Relaxed structures: TaWSi

In TaWSi, one Ta atom in 8 was replaced by Nb or Mo. All runs used one cell of 24 atoms, in which the atoms and the lattice relaxed.

TaWSi (Pnma), relaxed in r2SCAN+SOC:
{"group": "Pnma", "cell": {"a": 6.75, "b": 3.404, "c": 8.031}, "sites": [["Si", "4c", 0.2435, 0.25, 0.357], ["Ta", "4c", 0.0376, 0.75, 0.1619], ["W", "4c", 0.1399, 0.75, 0.5615]]}

TaWSi (Pnma), relaxed in HSE06:
{"group": "Pnma", "cell": {"a": 6.735, "b": 3.401, "c": 8.031}, "sites": [["Si", "4c", 0.2441, 0.25, 0.3568], ["Ta", "4c", 0.0386, 0.75, 0.1619], ["W", "4c", 0.1401, 0.75, 0.5609]]}

Nb substituting for Ta in TaWSi (Pnma), 1 in 8, relaxed in r2SCAN:
24
Lattice="0 -6.7984 0 6.7593 0 -0.0009 -0.001 -3.3992 8.0475" pbc="T T T"
W 4.326 -5.949 0.499
W 4.322 -2.549 0.496
Si 1.729 -2.549 1.147
Si 1.73 -5.949 1.153
Ta 6.502 -4.251 1.301
Ta 6.502 -0.848 1.301
Ta 3.122 -7.648 2.718
Ta 3.122 -4.249 2.718
Si 5.112 -5.949 2.88
Si 5.11 -2.549 2.869
W 0.939 -5.949 3.526
W 0.946 -2.549 3.528
W 5.82 -7.659 4.518
W 5.82 -4.238 4.518
Si 1.651 -7.647 5.173
Si 1.651 -4.251 5.173
Nb 3.633 -5.949 5.324
Ta 3.637 -2.549 5.325
Ta 0.256 -9.348 6.749
Ta 0.258 -5.949 6.742
Si 5.025 -7.648 6.896
Si 5.025 -4.249 6.896
W 2.432 -7.653 7.554
W 2.432 -4.244 7.554

Nb substituting for Ta in TaWSi (Pnma), 1 in 8, relaxed in PBEsol:
24
Lattice="0 -6.7244 0 6.77 0 -0.001 -0.0011 -3.3622 8.03" pbc="T T T"
W 4.328 -5.884 0.507
W 4.324 -2.522 0.505
Si 1.736 -2.522 1.146
Si 1.737 -5.884 1.151
Ta 6.516 -4.205 1.288
Ta 6.516 -0.838 1.288
Ta 3.131 -7.565 2.724
Ta 3.131 -4.203 2.724
Si 5.123 -5.884 2.873
Si 5.123 -2.522 2.862
W 0.935 -5.884 3.509
W 0.942 -2.522 3.511
W 5.835 -7.574 4.518
W 5.835 -4.194 4.518
Si 1.65 -7.563 5.163
Si 1.65 -4.205 5.163
Nb 3.635 -5.884 5.301
Ta 3.64 -2.522 5.303
Ta 0.252 -9.246 6.744
Ta 0.254 -5.884 6.738
Si 5.028 -7.563 6.879
Si 5.028 -4.204 6.879
W 2.441 -7.569 7.528
W 2.441 -4.199 7.528

Nb substituting for Ta in TaWSi (Pnma), 1 in 8, relaxed in r2SCAN+SOC:
24
Lattice="0 -6.8159 0 6.7484 0 -0.0009 -0.001 -3.408 8.0334" pbc="T T T"
W 4.32 -5.964 0.496
W 4.315 -2.556 0.493
Si 1.727 -2.556 1.145
Si 1.728 -5.964 1.153
Ta 6.494 -4.262 1.301
Ta 6.494 -0.85 1.301
Ta 3.119 -7.668 2.711
Ta 3.119 -4.26 2.711
Si 5.105 -5.964 2.875
Si 5.103 -2.556 2.862
W 0.938 -5.964 3.522
W 0.946 -2.556 3.523
W 5.81 -7.68 4.508
W 5.81 -4.248 4.508
Si 1.647 -7.666 5.165
Si 1.647 -4.262 5.165
Nb 3.626 -5.964 5.317
Ta 3.628 -2.556 5.318
Ta 0.253 -9.372 6.734
Ta 0.256 -5.964 6.728
Si 5.016 -7.667 6.883
Si 5.016 -4.261 6.883
W 2.427 -7.674 7.544
W 2.427 -4.253 7.544

Nb substituting for Ta in TaWSi (Pnma), 1 in 8, relaxed in HSE06:
24
Lattice="0 -6.8048 0 6.7349 0 -0.0009 -0.001 -3.4024 8.0314" pbc="T T T"
W 4.312 -5.954 0.491
W 4.308 -2.552 0.489
Si 1.721 -2.552 1.149
Si 1.722 -5.954 1.154
Ta 6.475 -4.255 1.3
Ta 6.475 -0.848 1.3
Ta 3.107 -7.654 2.714
Ta 3.107 -4.254 2.714
Si 5.09 -5.954 2.873
Si 5.089 -2.552 2.86
W 0.936 -5.954 3.525
W 0.943 -2.552 3.529
W 5.797 -7.666 4.503
W 5.797 -4.242 4.503
Si 1.65 -7.651 5.165
Si 1.65 -4.257 5.165
Nb 3.625 -5.954 5.314
Ta 3.627 -2.552 5.315
Ta 0.259 -9.357 6.733
Ta 0.261 -5.954 6.726
Si 5.006 -7.654 6.878
Si 5.006 -4.254 6.878
W 2.421 -7.66 7.546
W 2.421 -4.249 7.546

Mo substituting for Ta in TaWSi (Pnma), 1 in 8, relaxed in r2SCAN:
24
Lattice="0 -6.7267 0 6.8012 0 -0.0021 -0.0024 -3.3633 8.0335" pbc="T T T"
W 4.35 -5.886 0.5
W 4.345 -2.522 0.514
Si 1.747 -5.886 1.143
Si 1.745 -2.522 1.158
Ta 6.55 -4.211 1.287
Ta 6.55 -0.834 1.287
Ta 3.151 -7.553 2.752
Ta 3.151 -4.218 2.752
Si 5.147 -5.886 2.883
Si 5.157 -2.522 2.873
W 0.926 -5.886 3.506
W 0.957 -2.523 3.529
W 5.862 -7.571 4.529
W 5.862 -4.2 4.529
Si 1.669 -7.552 5.163
Mo 3.599 -5.886 5.207
Si 1.669 -4.219 5.163
Ta 3.662 -2.522 5.302
Ta 0.251 -9.249 6.747
Ta 0.267 -5.886 6.756
Si 5.033 -7.542 6.87
Si 5.033 -4.23 6.87
W 2.452 -7.553 7.529
W 2.452 -4.219 7.529

Mo substituting for Ta in TaWSi (Pnma), 1 in 8, relaxed in PBEsol:
24
Lattice="0 -6.6561 0 6.8077 0 -0.004 -0.0047 -3.328 8.0195" pbc="T T T"
W 4.349 -5.824 0.503
W 4.341 -2.496 0.528
Si 1.752 -5.824 1.141
Si 1.753 -2.496 1.154
Ta 6.563 -4.166 1.271
Ta 6.563 -0.826 1.271
Ta 3.154 -7.476 2.755
Ta 3.154 -4.172 2.755
Si 5.153 -5.824 2.871
Si 5.168 -2.496 2.867
W 0.926 -5.824 3.493
W 0.951 -2.496 3.509
W 5.871 -7.486 4.53
W 5.871 -4.162 4.53
Si 1.664 -7.481 5.156
Mo 3.592 -5.824 5.197
Si 1.664 -4.168 5.156
Ta 3.672 -2.496 5.284
Ta 0.227 -9.152 6.743
Ta 0.268 -5.824 6.755
Si 5.031 -7.453 6.856
Si 5.031 -4.195 6.856
W 2.46 -7.477 7.504
W 2.46 -4.171 7.504

Mo substituting for Ta in TaWSi (Pnma), 1 in 8, relaxed in r2SCAN+SOC:
24
Lattice="0 -6.7361 0 6.7945 0 -0.0026 -0.003 -3.3681 8.0238" pbc="T T T"
W 4.346 -5.894 0.498
W 4.34 -2.526 0.514
Si 1.746 -5.894 1.141
Si 1.745 -2.526 1.157
Ta 6.545 -4.216 1.286
Ta 6.545 -0.836 1.286
Ta 3.15 -7.563 2.747
Ta 3.15 -4.225 2.747
Si 5.143 -5.894 2.878
Si 5.152 -2.526 2.869
W 0.926 -5.894 3.502
W 0.958 -2.526 3.525
W 5.855 -7.582 4.523
W 5.855 -4.206 4.523
Si 1.667 -7.562 5.156
Mo 3.595 -5.894 5.199
Si 1.667 -4.226 5.156
Ta 3.658 -2.526 5.299
Ta 0.245 -9.262 6.735
Ta 0.263 -5.894 6.748
Si 5.025 -7.551 6.861
Si 5.025 -4.237 6.861
W 2.448 -7.564 7.521
W 2.448 -4.224 7.521
